Orthorhombic HfSi3C2Ge2 from first principles

This crystal was derived from SnSi3C2Ge2 (Amm2; itself made from SiC by substitution) by replacing Sn by Hf.

How was it computed?
Structure relaxed by PBEsol in the program VASP. Relaxed separately: the machine-learned potential PET-OMat-S.

Computing times, on virtual CPUs of a shared server
Method | k-points | One run
PBEsol (VASP) | 9×6×6 | 3 min on 1 CPU
PET-OMat-S | n/a | under 1 s on 1 CPU
One run is the wall time to compute the 8-atom cell from scratch, at fixed geometry with those k-points, plus any analysis of its bands, orbitals and charges, which differs between methods.

A machine-learned potential finds that this structure, once disturbed, distorts and gains at least 35 meV per atom. The density of states is a broadened average over interpolated bands, and can be 20% or more from the value at the Fermi level itself. The formation energy's elemental references include diamond-cubic C.

Where are the atoms?
The crystal is orthorhombic, Amm2 (No. 38), with a = 3.778 Å, b = 6.142 Å, c = 11.129 Å. Its sites are C 2b (1/2, 0, 0.5010), 2b (1/2, 0, 0.0034); Si 4e (1/2, 0.257, 0.0964), 2a (0, 0, 0.9302); Ge 4d (0, 0.278, 0.2295); Hf 2a (0, 0, 0.4137).

What is known of its stability?
At 0 K, PET-OMat-S finds it unstable, with imaginary vibration at the zone centre (down to 90i cm⁻¹). In PBEsol it is unstable against its elements.

What does the calculation predict?
Method | Formation energy (eV/atom) | Volume per atom (Å³) | Density of states at E_F (states/eV per atom)
PBEsol | 0.181 | 16.14 | 0.22
PET-OMat-S | 0.194 | 16.71 | n/a

It has no band gap in PBEsol. The tight-binding model GFN1-xTB has no result, as it failed a test of convergence.